Relaxed structures: InGa3P2Sb2

In InGa3P2Sb2, every Ga atom was replaced by B or Al. Each began in the structure of InGa3P2Sb2, and the atoms and the lattice relaxed within its symmetry.

InAl3P2Sb2 (Pm), held on the lattice of InGa3P2Sb2, relaxed in PBE (VASP):
{"group": "Pm", "cell": {"a": 6.872, "b": 4.183, "c": 7.38, "beta": 90.31}, "sites": [["Al", "1a", 0.4816, 0, 0.8101], ["Al", "1b", 0.524, 0.5, 0.3654], ["Al", "1b", 0.9814, 0.5, 0.6854], ["In", "1a", 0.019, 0, 0.1379], ["P", "1a", 0.1243, 0, 0.8044], ["P", "1b", 0.6236, 0.5, 0.6806], ["Sb", "1a", 0.6118, 0, 0.1589], ["Sb", "1b", 0.1382, 0.5, 0.3573]]}
